Relaxed structures: CoNiSi4

One point defect at a time was put into CoNiSi4: Co vacancy; Si-on-Co antisite; Si-on-Ni antisite. The perfect cell has 24 atoms. Its lattice was held, and the atoms relaxed.

A neutral Co vacancy in CoNiSi4 (R-3m), 24-atom cell, relaxed in r2SCAN (VASP):
{"group": "R-3m", "cell": {"a": 7.539, "c": 18.479}, "sites": [["Co", "9e", 0, 0.5, 0], ["Ni", "3b", 0, 0, 0.5], ["Ni", "9d", 0, 0.5, 0.5], ["Si", "6c", 0, 0, 0.117], ["Si", "6c", 0, 0, 0.374], ["Si", "18h", 0.0007, 0.5004, 0.1236], ["Si", "18h", 0.0019, 0.5009, 0.6268]]}

A neutral Si-on-Co antisite in CoNiSi4 (R-3m), 24-atom cell, relaxed in r2SCAN (VASP):
{"group": "R-3m", "cell": {"a": 7.539, "c": 18.479}, "sites": [["Co", "9e", 0, 0.5, 0], ["Ni", "3b", 0, 0, 0.5], ["Ni", "9d", 0, 0.5, 0.5], ["Si", "3a", 0, 0, 0], ["Si", "6c", 0, 0, 0.1294], ["Si", "6c", 0, 0, 0.3749], ["Si", "18h", 0.004, 0.502, 0.1236], ["Si", "18h", 0.0152, 0.5076, 0.3755]]}

A neutral Si-on-Co antisite in CoNiSi4 (R-3m), 24-atom cell, relaxed in PBEsol (VASP):
{"group": "R-3m", "cell": {"a": 7.542, "c": 18.486}, "sites": [["Co", "9d", 0, 0.5, 0.5], ["Ni", "3a", 0, 0, 0], ["Ni", "9e", 0, 0.5, 0], ["Si", "3b", 0, 0, 0.5], ["Si", "6c", 0, 0, 0.125], ["Si", "6c", 0, 0, 0.3705], ["Si", "18h", 0.004, 0.502, 0.6236], ["Si", "18h", 0.0155, 0.5077, 0.8755]]}

A neutral Si-on-Ni antisite in CoNiSi4 (R-3m), 24-atom cell, relaxed in r2SCAN (VASP):
{"group": "R-3m", "cell": {"a": 7.539, "c": 18.479}, "sites": [["Co", "3b", 0, 0, 0.5], ["Co", "9d", 0, 0.5, 0.5], ["Ni", "9e", 0, 0.5, 0], ["Si", "3a", 0, 0, 0], ["Si", "6c", 0, 0, 0.1315], ["Si", "6c", 0, 0, 0.3779], ["Si", "18h", 0.0035, 0.5017, 0.1273], ["Si", "18h", 0.0141, 0.5071, 0.3784]]}
